Tetragonal Zr2Pd2Cu2GaAl from first principles

The starting structure is a calculated one from the Open Quantum Materials Database.

We optimised the atoms and lattice with plane-wave r2SCAN in our DFT code, keeping the symmetry. For comparison we relaxed it with PBEsol (our DFT code), the machine-learned potential PET-MAD-S 1.6 and the hybrid HSE06 (our DFT code).

Computing times, on virtual CPUs of a shared AMD EPYC server
Method | k-points | One run
r2SCAN (our DFT code) | 8×8×6 | 2 min on 1 CPU
r2SCAN (VASP) | 8×8×6 | not given
PBEsol (our DFT code) | 8×8×6 | 69 s on 1 CPU
TM (VASP) | 8×8×6 | not given
r2SCAN+SOC (our DFT code) | 8×8×6 | 1.7 min on 4 CPUs
HSE06 (our DFT code) | 8×8×6 | 2.1 min on 8 CPUs
PET-MAD-S 1.6 | n/a | under 1 s on 1 CPU
One run is the wall time to compute the 8-atom cell from scratch, at fixed geometry with those k-points, plus any analysis of its bands, orbitals and charges, which differs between methods.

HSE06 tends to make a metal's bands too wide and its moments too large, so a GGA is often nearer to measurement. The density of states is a broadened average over interpolated bands, and can be 20% or more from the value at the Fermi level itself.

Tetragonal, P-4m2 (No. 115), with a = 4.454 Å, c = 6.352 Å
Al 1d (0, 0, 1/2)
Cu 2g (1/2, 0, 0.252)
Ga 1b (1/2, 1/2, 0)
Zr 1a (0, 0, 0), 1c (1/2, 1/2, 1/2)
Pd 2g (0, 1/2, 0.254)

Property | Method and value
Formation energy (eV/atom) | r2SCAN gives −0.594, PBEsol gives −0.586, PET-MAD-S 1.6 gives −0.588, HSE06 gives −0.680
Bulk modulus (GPa) | PBEsol gives 154, HSE06 gives 146
Density of states within 0.4 eV of E_F (states/eV per atom) | r2SCAN gives 0.39, PBEsol gives 0.41, HSE06 gives 0.31
Shear modulus (GPa) | PBEsol gives 31, HSE06 gives 37

At 0 K, PBEsol finds no imaginary vibration at the zone centre, though PET-MAD-S 1.6 finds it unstable, with imaginary vibration in a supercell of 64 atoms (down to 34i cm⁻¹).